Relaxed structures: SrRu2O6

The amount of Mg in SrRu2O6 was varied, by putting it in place of one Sr atom in cells of 72 and 36 atoms. In each cell the atoms and the lattice relaxed.

SrRu2O6 (P-31m), relaxed in SG4 (VASP):
{"group": "P-31m", "cell": {"a": 5.244, "c": 5.118}, "sites": [["O", "6k", 0, 0.3832, 0.3004], ["Ru", "2d", "1/3", "2/3", 0.5], ["Sr", "1a", 0, 0, 0]]}

SrRu2O6 (P-31m), relaxed in r2SCAN+SOC (our DFT code):
{"group": "P-31m", "cell": {"a": 5.257, "c": 5.111}, "sites": [["O", "6k", 0, 0.3844, 0.2996], ["Ru", "2d", "1/3", "2/3", 0.5], ["Sr", "1a", 0, 0, 0]]}

SrRu2O6 (P-31m), relaxed in HSE06 (our DFT code):
{"group": "P-31m", "cell": {"a": 5.223, "c": 5.16}, "sites": [["O", "6k", 0, 0.3845, 0.304], ["Ru", "2d", "1/3", "2/3", 0.5], ["Sr", "1a", 0, 0, 0]]}

Mg substituting for Sr in SrRu2O6 (P-31m), 12.5% Mg, relaxed in r2SCAN (our DFT code) (doubtful: the result may have an error that comes from the set-up or the analysis):
72
Lattice="-0.0086 -0.0149 -10.1671 -5.2618 -9.1137 -0.0179 -5.2387 9.1004 0.0089" pbc="T T T"
O -5.881 -4.541 -8.66
O -8.87 -2.832 -8.67
O -6.247 -1.741 -8.668
O -3.25 -0.001 -8.661
O -6.225 1.733 -8.651
O -8.864 2.813 -8.651
O -3.616 2.816 -8.659
O -6.225 7.385 -8.731
O -6.27 -7.342 -8.648
O -3.625 -2.823 -8.649
O -8.455 -0.004 -8.64
O -5.864 4.546 -8.64
Ru -5.257 -6.078 -7.674
Ru -7.886 -1.513 -7.676
Ru -2.629 -1.521 -7.66
Ru -7.867 1.505 -7.665
Ru -2.6 1.511 -7.667
Ru -5.235 6.059 -7.651
Ru -5.264 -3.037 -7.649
Ru -5.23 3.02 -7.64
O -6.863 -6.326 -6.615
O -4.673 -4.568 -6.609
O -6.868 -2.785 -6.607
O -9.489 -1.768 -6.634
O -4.228 -1.776 -6.613
O -7.28 -0.01 -6.606
O -2.019 -0.004 -6.625
O -9.477 1.752 -6.62
O -4.211 1.756 -6.598
O -6.852 2.766 -6.6
O -4.656 4.547 -6.604
O -6.837 6.325 -6.618
Sr -7.852 -4.569 -5.137
Sr -10.492 -0.005 -5.141
Sr -5.263 0.012 -5.128
Sr -7.869 4.537 -5.142
O -6.22 -7.372 -3.559
O -5.879 -4.563 -3.556
O -8.868 -2.799 -3.574
O -6.266 -1.73 -3.556
O -3.222 0.017 -3.565
O -6.258 7.327 -3.591
O -3.64 -2.843 -3.544
O -8.507 0.024 -3.55
O -6.245 1.724 -3.547
O -8.848 2.841 -3.538
O -3.598 2.805 -3.547
O -5.875 4.523 -3.535
Ru -2.634 -1.51 -2.594
Ru -5.223 6.061 -2.585
Ru -5.241 -6.085 -2.536
Ru -5.255 -3.049 -2.55
Ru -7.869 -1.506 -2.549
Ru -7.882 1.515 -2.527
Ru -2.602 1.529 -2.54
Ru -5.245 3.021 -2.541
O -4.685 -4.544 -1.485
O -6.865 -2.789 -1.516
O -4.221 -1.746 -1.531
O -7.275 -0.017 -1.519
O -1.941 -0.037 -1.498
O -9.446 1.807 -1.511
O -4.215 1.757 -1.507
O -6.825 2.767 -1.477
O -1.61 2.788 -1.51
O -4.634 4.569 -1.522
O -4.294 7.397 -1.49
O -6.795 6.397 -1.398
Mg -5.857 8.022 -0.399
Sr -7.863 -4.56 -0.051
Sr -5.25 0.007 -0.042
Sr -7.867 4.541 -0.045

Mg substituting for Sr in SrRu2O6 (P-31m), 12.5% Mg, relaxed in PBEsol (our DFT code) (doubtful: the result may have an error that comes from the set-up or the analysis):
72
Lattice="-0.0055 -0.0095 -10.1195 -5.2498 -9.0929 -0.0114 -5.2213 9.0765 0.0057" pbc="T T T"
O -6.202 7.37 -8.672
O -6.254 -7.327 -8.605
O -5.865 -4.537 -8.621
O -8.843 -2.829 -8.626
O -3.614 -2.815 -8.608
O -6.223 -1.73 -8.623
O -8.434 -0.007 -8.599
O -3.244 0 -8.621
O -6.212 1.725 -8.615
O -8.837 2.807 -8.613
O -3.602 2.818 -8.617
O -5.846 4.535 -8.602
Ru -5.244 -6.066 -7.63
Ru -5.245 -3.033 -7.609
Ru -7.858 -1.512 -7.632
Ru -2.625 -1.51 -7.616
Ru -7.847 1.498 -7.624
Ru -2.595 1.511 -7.626
Ru -5.219 3.014 -7.603
Ru -5.211 6.045 -7.61
O -6.851 -6.301 -6.577
O -4.641 -4.556 -6.578
O -6.852 -2.794 -6.574
O -9.46 -1.758 -6.592
O -4.226 -1.757 -6.585
O -7.246 -0.011 -6.571
O -2.008 0.001 -6.586
O -9.457 1.733 -6.585
O -4.208 1.742 -6.568
O -6.84 2.775 -6.573
O -4.623 4.535 -6.579
O -6.82 6.301 -6.592
Sr -7.832 -4.555 -5.1
Sr -10.463 -0.01 -5.106
Sr -5.244 0.013 -5.094
Sr -7.844 4.527 -5.114
O -8.844 -2.796 -3.553
O -6.236 7.311 -3.578
O -6.203 -7.357 -3.538
O -5.863 -4.548 -3.545
O -3.626 -2.836 -3.527
O -6.245 -1.72 -3.542
O -8.485 0.022 -3.532
O -3.215 0.016 -3.547
O -6.222 1.721 -3.54
O -8.817 2.841 -3.527
O -3.582 2.804 -3.536
O -5.858 4.515 -3.522
Ru -2.627 -1.51 -2.576
Ru -5.209 6.043 -2.571
Ru -5.226 -6.061 -2.521
Ru -5.247 -3.033 -2.537
Ru -7.852 -1.5 -2.533
Ru -7.851 1.517 -2.516
Ru -2.588 1.523 -2.528
Ru -5.219 3.012 -2.531
O -6.849 -6.299 -1.516
O -4.661 -4.527 -1.475
O -6.856 -2.79 -1.508
O -4.224 -1.729 -1.53
O -7.246 -0.008 -1.51
O -1.934 -0.03 -1.493
O -4.203 1.74 -1.502
O -9.424 1.79 -1.511
O -6.805 2.772 -1.47
O -4.6 4.551 -1.525
O -4.274 7.383 -1.488
O -6.777 6.375 -1.392
Mg -5.832 8.012 -0.386
Sr -7.841 -4.551 -0.038
Sr -5.236 0.006 -0.032
Sr -7.845 4.524 -0.033

Mg substituting for Sr in SrRu2O6 (P-31m), 12.5% Mg, relaxed in SG4 (VASP) (doubtful: the result may have an error that comes from the set-up or the analysis):
72
Lattice="-0.0086 -0.0148 -10.1936 -5.2533 -9.0989 -0.0178 -5.2242 9.0822 0.0089" pbc="T T T"
O -6.21 7.368 -8.753
O -6.259 -7.33 -8.666
O -5.871 -4.541 -8.677
O -8.848 -2.829 -8.692
O -3.619 -2.823 -8.67
O -6.227 -1.733 -8.678
O -8.437 -0.007 -8.657
O -3.244 0.001 -8.683
O -6.215 1.724 -8.668
O -8.843 2.806 -8.667
O -3.606 2.819 -8.669
O -5.853 4.532 -8.661
Ru -5.248 -6.071 -7.686
Ru -5.249 -3.037 -7.667
Ru -7.864 -1.516 -7.69
Ru -2.623 -1.517 -7.684
Ru -7.851 1.498 -7.677
Ru -2.599 1.51 -7.681
Ru -5.224 3.014 -7.658
Ru -5.22 6.048 -7.675
O -9.474 -1.762 -6.658
O -6.826 6.3 -6.652
O -6.857 -6.31 -6.633
O -4.649 -4.558 -6.631
O -6.855 -2.794 -6.629
O -4.224 -1.761 -6.643
O -7.254 -0.015 -6.624
O -2.007 -0.007 -6.65
O -9.462 1.735 -6.636
O -4.21 1.745 -6.62
O -6.841 2.773 -6.622
O -4.631 4.54 -6.634
Sr -10.471 -0.013 -5.151
Sr -7.848 4.53 -5.154
Sr -7.838 -4.561 -5.145
Sr -5.249 0.01 -5.136
O -6.206 -7.365 -3.565
O -5.87 -4.551 -3.567
O -8.853 -2.799 -3.579
O -6.255 -1.724 -3.561
O -8.493 0.021 -3.556
O -3.215 0.012 -3.57
O -6.224 1.719 -3.558
O -3.583 2.8 -3.553
O -6.239 7.316 -3.591
O -3.632 -2.839 -3.548
O -8.824 2.84 -3.547
O -5.86 4.514 -3.539
Ru -5.252 -3.037 -2.557
Ru -7.863 -1.501 -2.552
Ru -2.631 -1.515 -2.595
Ru -5.215 6.042 -2.587
Ru -5.231 -6.067 -2.545
Ru -7.857 1.515 -2.536
Ru -2.586 1.518 -2.543
Ru -5.222 3.011 -2.548
O -6.852 -6.305 -1.537
O -4.669 -4.533 -1.496
O -6.862 -2.79 -1.528
O -4.228 -1.734 -1.547
O -7.252 -0.008 -1.528
O -1.935 -0.04 -1.508
O -4.203 1.74 -1.519
O -9.427 1.796 -1.526
O -6.809 2.768 -1.487
O -4.605 4.55 -1.538
O -4.285 7.383 -1.499
O -6.785 6.372 -1.402
Mg -5.85 7.991 -0.402
Sr -7.844 -4.555 -0.044
Sr -5.24 0.008 -0.035
Sr -7.853 4.522 -0.037

Mg substituting for Sr in SrRu2O6 (P-31m), 25% Mg, relaxed in PBEsol (our DFT code) (doubtful: the cells may differ in a second way, such as a distortion that only some of them made, so their differences needn't come from the stated change):
36
Lattice="5.1062 -0.0362 5.0327 -2.5844 4.4043 5.0327 0.0312 -8.8268 5.0649" pbc="T T T"
Ru 0.084 -2.882 2.467
O 1.027 -1.578 3.485
O 0.802 1.409 3.518
O 0.556 -4.375 3.568
O 3.315 -0.028 3.814
O -1.699 2.867 3.815
Sr 2.558 -4.429 5.06
Mg 5.076 -0.067 5.072
Sr -0.093 -0.141 5.18
O 4.178 -1.625 6.437
O 1.507 -2.712 6.534
O 1.945 0.107 6.519
O -0.898 1.747 6.519
O -0.672 -4.53 6.629
O -1.066 -1.828 6.626
O 1.569 -6.142 6.715
Ru 2.551 -1.394 7.5
Ru 2.688 1.631 7.529
Ru 0.05 3.153 7.529
Ru 2.483 -7.604 7.626
Ru -0.153 -6.081 7.625
Ru -0.019 -3.056 7.644
O 0.964 1.69 8.439
O 3.594 -2.636 8.499
O 3.209 0.075 8.517
O 3.434 -6.195 8.627
O 0.591 -4.555 8.628
O 1.022 -1.731 8.601
O -1.636 -2.813 8.696
Sr 2.628 -4.31 9.973
O 4.233 -7.319 11.34
O -0.782 -4.424 11.341
O 1.733 -5.859 11.637
O 1.986 -0.077 11.568
O 1.502 -2.873 11.662
Ru 2.453 -1.571 12.677

Mg substituting for Sr in SrRu2O6 (P-31m), 25% Mg, relaxed in SG4 (VASP) (doubtful: the cells may differ in a second way, such as a distortion that only some of them made, so their differences needn't come from the stated change):
36
Lattice="5.1067 -0.0375 5.0601 -2.5859 4.405 5.0602 0.0311 -8.8311 5.0951" pbc="T T T"
Ru 0.083 -2.884 2.481
O 1.027 -1.578 3.499
O 0.802 1.411 3.532
O 0.555 -4.376 3.584
O 3.321 -0.028 3.829
O -1.702 2.872 3.83
Sr 2.558 -4.432 5.089
Mg 5.079 -0.065 5.096
Sr -0.094 -0.142 5.207
O 4.178 -1.628 6.477
O 1.507 -2.716 6.577
O 1.943 0.106 6.561
O -0.898 1.747 6.561
O -0.674 -4.533 6.67
O -1.067 -1.829 6.67
O 1.569 -6.147 6.758
Ru 2.552 -1.397 7.541
Ru 2.687 1.629 7.57
Ru 0.05 3.152 7.57
Ru 2.483 -7.608 7.669
Ru -0.153 -6.084 7.669
Ru -0.021 -3.059 7.688
O 3.595 -2.639 8.543
O 0.964 1.69 8.482
O 1.021 -1.732 8.644
O 3.208 0.074 8.561
O 3.433 -6.2 8.672
O 0.59 -4.558 8.673
O -1.639 -2.817 8.742
Sr 2.627 -4.314 10.03
O 4.235 -7.329 11.411
O -0.789 -4.43 11.411
O 1.983 -0.08 11.638
O 1.732 -5.865 11.706
O 1.502 -2.877 11.731
Ru 2.451 -1.574 12.747
